Relaxed structures: Fe2CoNi2

In Fe2CoNi2, every Co atom was replaced by Mn, Ru, Ir or Pt. Each began in the structure of Fe2CoNi2, and the atoms and the lattice relaxed within its symmetry.

Fe2PtNi2 (R-3m), held on the lattice of Fe2CoNi2, spin-polarized, relaxed in PBEsol:
{"group": "R-3m", "cell": {"a": 2.474, "c": 30.288}, "sites": [["Fe", "6c", 0, 0, 0.4053], ["Ni", "6c", 0, 0, 0.1986], ["Pt", "3a", 0, 0, 0]]}
